Relaxed structures: Li4Sr3Ge2N6

In Li4Sr3Ge2N6, one N atom in 18 (5-fold site) was replaced by C or P. All runs used one cell of 45 atoms, in which the atoms and the lattice relaxed.

Li4Sr3Ge2N6 (C2/m), relaxed in HSE06:
{"group": "C2/m", "cell": {"a": 6.12, "b": 10.001, "c": 6.293, "beta": 91.34}, "sites": [["Ge", "4i", 0.1113, 0.5, 0.321], ["Li", "8j", 0.1369, 0.3195, 0.8818], ["N", "4i", 0.1985, 0.5, 0.6291], ["N", "8j", 0.204, 0.3446, 0.1984], ["Sr", "2a", 0, 0, 0], ["Sr", "4h", 0, 0.1896, 0.5]]}

C substituting for N (5-fold site) in Li4Sr3Ge2N6 (C2/m), 1 in 18, spin-polarized, relaxed in HSE06:
45
Lattice="-3.2178 4.9975 6.3075 -3.2178 -4.9975 6.3075 6.0106 0 6.307" pbc="T T T"
C 1.756 0 2.303
N -1.96 0 3.975
Ge 2.297 0 4.285
N 1.719 -1.563 5.061
N 1.719 1.563 5.061
Li -2.359 -1.788 5.558
Li -2.359 1.788 5.558
Sr -0.117 0 6.324
Sr 5.978 0 6.29
Li -0.991 -3.181 7.001
Li -0.991 3.181 7.001
Li 2.088 -1.809 7.058
Li 2.088 1.809 7.058
N -1.982 -1.554 7.558
N 4.144 -1.557 7.566
N -1.982 1.554 7.558
N 4.144 1.557 7.566
Ge -2.577 0 8.33
Ge 3.569 0 8.337
N 1.66 0 8.657
Sr -3.335 -3.09 9.488
Sr 2.841 -3.103 9.475
Sr -0.219 -1.881 9.469
Sr -0.219 1.881 9.469
Sr -3.335 3.09 9.488
Sr 2.841 3.103 9.475
N -2.096 0 10.27
Ge -4.005 0 10.581
Ge 2.148 0 10.593
N -4.585 -1.56 11.344
N -4.585 1.56 11.344
N 1.565 -1.553 11.37
N 1.565 1.553 11.37
Li 0.569 -3.192 11.871
Li -2.468 -1.778 11.857
Li -2.468 1.778 11.857
Li 0.569 3.192 11.871
Sr -0.236 0 12.66
Li 1.944 -1.822 13.364
Li 1.944 1.822 13.364
N -2.117 -1.56 13.865
N -2.117 1.56 13.865
Ge -2.703 0 14.631
N 1.528 0 14.947
N -2.208 0 16.598

C substituting for N (5-fold site) in Li4Sr3Ge2N6 (C2/m), 1 in 18, spin-polarized, relaxed in PBEsol:
45
Lattice="-3.2135 4.9789 6.2919 -3.2135 -4.9789 6.2919 5.9984 0 6.2892" pbc="T T T"
C 1.747 0 2.284
N -1.944 0 3.987
Ge 2.276 0 4.257
N 1.703 -1.567 5.051
N 1.703 1.567 5.051
Li -2.35 -1.761 5.532
Li -2.35 1.761 5.532
Sr -0.111 0 6.31
Sr 5.973 0 6.285
Li -0.998 -3.188 7.002
Li -0.998 3.188 7.002
Li 2.082 -1.782 7.052
Li 2.082 1.782 7.052
N -1.97 -1.556 7.533
N 4.146 -1.564 7.544
N -1.97 1.556 7.533
N 4.146 1.564 7.544
Ge -2.565 0 8.312
Ge 3.574 0 8.315
N 1.641 0 8.609
Sr -0.222 -1.885 9.443
Sr -0.222 1.885 9.443
Sr -3.327 -3.079 9.462
Sr 2.833 -3.097 9.452
Sr -3.327 3.079 9.462
Sr 2.833 3.097 9.452
N -2.08 0 10.264
Ge -4.011 0 10.557
Ge 2.128 0 10.561
N -4.586 -1.567 11.319
N 1.548 -1.56 11.338
N -4.586 1.567 11.319
N 1.548 1.56 11.338
Li 0.571 -3.207 11.827
Li -2.469 -1.76 11.821
Li -2.469 1.76 11.821
Li 0.571 3.207 11.827
Sr -0.25 0 12.618
Li 1.93 -1.797 13.333
Li 1.93 1.797 13.333
N -2.104 -1.566 13.827
N -2.104 1.566 13.827
Ge -2.703 0 14.595
N 1.508 0 14.889
N -2.188 0 16.58

C substituting for N (5-fold site) in Li4Sr3Ge2N6 (C2/m), 1 in 18, spin-polarized, relaxed in r2SCAN:
45
Lattice="-3.23 4.9913 6.3212 -3.23 -4.9913 6.3212 6.0305 0 6.3192" pbc="T T T"
C 1.766 0 2.304
N -1.966 0 3.994
Ge 2.299 0 4.289
N 1.724 -1.566 5.073
N 1.724 1.566 5.073
Li -2.367 -1.775 5.565
Li -2.367 1.775 5.565
Sr -0.119 0 6.333
Sr 5.997 0 6.303
Li -0.998 -3.189 7.023
Li -0.998 3.189 7.023
Li 2.093 -1.793 7.077
Li 2.093 1.793 7.077
N -1.991 -1.557 7.572
N 4.157 -1.561 7.58
N -1.991 1.557 7.572
N 4.157 1.561 7.58
Ge -2.583 0 8.349
Ge 3.584 0 8.353
N 1.664 0 8.665
Sr -3.346 -3.08 9.506
Sr 2.851 -3.096 9.494
Sr -0.219 -1.885 9.488
Sr -0.219 1.885 9.488
Sr -3.346 3.08 9.506
Sr 2.851 3.096 9.494
N -2.103 0 10.302
Ge -4.024 0 10.607
Ge 2.151 0 10.616
N -4.601 -1.564 11.371
N 1.57 -1.557 11.395
N -4.601 1.564 11.371
N 1.57 1.557 11.395
Li 0.571 -3.203 11.89
Li -2.48 -1.768 11.878
Li -2.48 1.768 11.878
Li 0.571 3.203 11.89
Sr -0.247 0 12.679
Li 1.944 -1.806 13.394
Li 1.944 1.806 13.394
N -2.128 -1.564 13.893
N -2.128 1.564 13.893
Ge -2.716 0 14.663
N 1.531 0 14.971
N -2.213 0 16.646

C substituting for N (5-fold site) in Li4Sr3Ge2N6 (C2/m), 1 in 18, spin-polarized, relaxed in r2SCAN+D3(BJ)-ATM:
45
Lattice="-3.2232 4.9673 6.2967 -3.2232 -4.9673 6.2967 6.0049 0 6.288" pbc="T T T"
C 1.753 0 2.289
N -1.957 0 3.984
Ge 2.288 0 4.27
N 1.716 -1.563 5.052
N 1.716 1.563 5.052
Li -2.363 -1.765 5.544
Li -2.363 1.765 5.544
Sr -0.126 0 6.304
Sr 5.97 0 6.269
Li -0.999 -3.177 6.994
Li 2.079 -1.779 7.046
Li 2.079 1.779 7.046
Li -0.999 3.177 6.994
N -1.99 -1.554 7.54
N 4.136 -1.558 7.543
N -1.99 1.554 7.54
N 4.136 1.558 7.543
Ge -2.579 0 8.315
Ge 3.567 0 8.315
N 1.648 0 8.622
Sr -0.223 -1.879 9.447
Sr -0.223 1.879 9.447
Sr -3.339 -3.063 9.467
Sr 2.835 -3.079 9.45
Sr -3.339 3.063 9.467
Sr 2.835 3.079 9.45
N -2.098 0 10.266
Ge -4.017 0 10.566
Ge 2.136 0 10.57
N -4.592 -1.561 11.329
N 1.558 -1.554 11.347
N -4.592 1.561 11.329
N 1.558 1.554 11.347
Li 0.56 -3.189 11.84
Li -2.48 -1.757 11.83
Li -2.48 1.757 11.83
Li 0.56 3.189 11.84
Sr -0.26 0 12.622
Li 1.927 -1.793 13.337
Li 1.927 1.793 13.337
N -2.132 -1.561 13.833
N -2.132 1.561 13.833
Ge -2.717 0 14.602
N 1.512 0 14.901
N -2.213 0 16.581

P substituting for N (5-fold site) in Li4Sr3Ge2N6 (C2/m), 1 in 18, relaxed in HSE06:
45
Lattice="-3.254 5.0317 6.3415 -3.254 -5.0317 6.3415 6.08 0 6.3418" pbc="T T T"
P 1.62 0 2.147
N -2.001 0 4.01
Ge 2.36 0 4.428
N 1.761 -1.571 5.145
N 1.761 1.571 5.145
Li -2.401 -1.782 5.568
Li -2.401 1.782 5.568
Sr 5.886 0 6.174
Sr -0.178 0 6.324
Li -1.069 -3.171 6.991
Li -1.069 3.171 6.991
Li 2.097 -1.758 7.15
Li 2.097 1.758 7.15
N 4.201 -1.568 7.625
N -1.999 -1.536 7.582
N -1.999 1.536 7.582
N 4.201 1.568 7.625
Ge -2.597 0 8.375
Ge 3.653 0 8.408
N 1.717 0 8.701
Sr 2.894 -3.081 9.514
Sr -0.237 -1.95 9.491
Sr -0.237 1.95 9.491
Sr 2.894 3.081 9.514
Sr -3.398 -3.006 9.57
Sr -3.398 3.006 9.57
N -2.143 0 10.319
Ge -4.058 0 10.645
Ge 2.158 0 10.627
N -4.653 -1.569 11.389
N 1.583 -1.557 11.419
N -4.653 1.569 11.389
N 1.583 1.557 11.419
Li 0.521 -3.091 12.005
Li -2.44 -1.779 11.969
Li -2.44 1.779 11.969
Li 0.521 3.091 12.005
Sr -0.162 0 12.744
Li 2.009 -1.849 13.436
Li 2.009 1.849 13.436
N -2.025 -1.56 13.946
N -2.025 1.56 13.946
Ge -2.594 0 14.699
N 1.57 0 15.032
N -2.257 0 16.659

P substituting for N (5-fold site) in Li4Sr3Ge2N6 (C2/m), 1 in 18, relaxed in PBEsol:
45
Lattice="-3.2494 5.0155 6.3303 -3.2494 -5.0155 6.3303 6.0593 0 6.3244" pbc="T T T"
P 1.603 0 2.137
N -1.982 0 4.023
Ge 2.338 0 4.415
N 1.738 -1.579 5.132
N 1.738 1.579 5.132
Li -2.396 -1.765 5.552
Li -2.396 1.765 5.552
Sr 5.875 0 6.159
Sr -0.181 0 6.313
Li -1.052 -3.166 6.981
Li -1.052 3.166 6.981
Li 2.08 -1.737 7.14
Li 2.08 1.737 7.14
N 4.195 -1.576 7.605
N -1.988 -1.543 7.568
N -1.988 1.543 7.568
N 4.195 1.576 7.605
Ge -2.584 0 8.36
Ge 3.651 0 8.387
N 1.691 0 8.662
Sr 2.877 -3.072 9.492
Sr -0.244 -1.945 9.473
Sr -0.244 1.945 9.473
Sr 2.877 3.072 9.492
Sr -3.395 -2.997 9.554
Sr -3.395 2.997 9.554
N -2.129 0 10.321
Ge -4.067 0 10.626
Ge 2.134 0 10.602
N -4.659 -1.576 11.37
N 1.562 -1.564 11.394
N -4.659 1.576 11.37
N 1.562 1.564 11.394
Li -2.436 -1.751 11.927
Li -2.436 1.751 11.927
Li 0.516 -3.103 11.967
Li 0.516 3.103 11.967
Sr -0.174 0 12.717
Li 1.99 -1.828 13.415
Li 1.99 1.828 13.415
N -2.031 -1.567 13.914
N -2.031 1.567 13.914
Ge -2.595 0 14.673
N 1.54 0 14.98
N -2.243 0 16.649

P substituting for N (5-fold site) in Li4Sr3Ge2N6 (C2/m), 1 in 18, relaxed in r2SCAN:
45
Lattice="-3.2655 5.0291 6.3597 -3.2655 -5.0291 6.3597 6.0943 0 6.3563" pbc="T T T"
P 1.627 0 2.155
N -2.006 0 4.027
Ge 2.36 0 4.439
N 1.763 -1.575 5.16
N 1.763 1.575 5.16
Li -2.41 -1.773 5.582
Li -2.41 1.773 5.582
Sr 5.906 0 6.19
Sr -0.177 0 6.343
Li -1.066 -3.174 7.013
Li -1.066 3.174 7.013
Li 2.1 -1.751 7.17
Li 2.1 1.751 7.17
N 4.208 -1.572 7.641
N -2.009 -1.54 7.603
N -2.009 1.54 7.603
N 4.208 1.572 7.641
Ge -2.603 0 8.399
Ge 3.662 0 8.426
N 1.714 0 8.716
Sr 2.898 -3.079 9.538
Sr -0.24 -1.952 9.517
Sr -0.24 1.952 9.517
Sr 2.898 3.079 9.538
Sr -3.412 -3.002 9.595
Sr -3.412 3.002 9.595
N -2.149 0 10.359
Ge -4.077 0 10.679
Ge 2.157 0 10.655
N -4.67 -1.572 11.425
N 1.584 -1.561 11.449
N -4.67 1.572 11.425
N 1.584 1.561 11.449
Li 0.523 -3.105 12.029
Li -2.453 -1.768 11.993
Li -2.453 1.768 11.993
Li 0.523 3.105 12.029
Sr -0.177 0 12.771
Li 2.004 -1.834 13.475
Li 2.004 1.834 13.475
N -2.043 -1.564 13.981
N -2.043 1.564 13.981
Ge -2.608 0 14.738
N 1.567 0 15.066
N -2.265 0 16.714

P substituting for N (5-fold site) in Li4Sr3Ge2N6 (C2/m), 1 in 18, relaxed in r2SCAN+D3(BJ)-ATM:
45
Lattice="-3.2567 5.0056 6.3365 -3.2567 -5.0056 6.3365 6.0614 0 6.3246" pbc="T T T"
P 1.612 0 2.142
N -1.993 0 4.016
Ge 2.344 0 4.418
N 1.75 -1.572 5.138
N 1.75 1.572 5.138
Li -2.403 -1.766 5.564
Li -2.403 1.766 5.564
Sr 5.875 0 6.155
Sr -0.182 0 6.317
Li -1.058 -3.16 6.989
Li -1.058 3.16 6.989
Li 2.083 -1.74 7.138
Li 2.083 1.74 7.138
N 4.182 -1.569 7.603
N -2.007 -1.537 7.574
N -2.007 1.537 7.574
N 4.182 1.569 7.603
Ge -2.598 0 8.367
Ge 3.639 0 8.386
N 1.693 0 8.673
Sr 2.878 -3.065 9.495
Sr -0.246 -1.944 9.478
Sr -0.246 1.944 9.478
Sr 2.878 3.065 9.495
Sr -3.405 -2.986 9.558
Sr -3.405 2.986 9.558
N -2.141 0 10.327
Ge -4.067 0 10.643
Ge 2.139 0 10.61
N -4.658 -1.568 11.388
N 1.569 -1.558 11.403
N -4.658 1.568 11.388
N 1.569 1.558 11.403
Li -2.456 -1.758 11.942
Li -2.456 1.758 11.942
Li 0.509 -3.094 11.978
Li 0.509 3.094 11.978
Sr -0.196 0 12.71
Li 1.981 -1.822 13.418
Li 1.981 1.822 13.418
N -2.053 -1.562 13.921
N -2.053 1.562 13.921
Ge -2.613 0 14.678
N 1.541 0 15.001
N -2.265 0 16.65
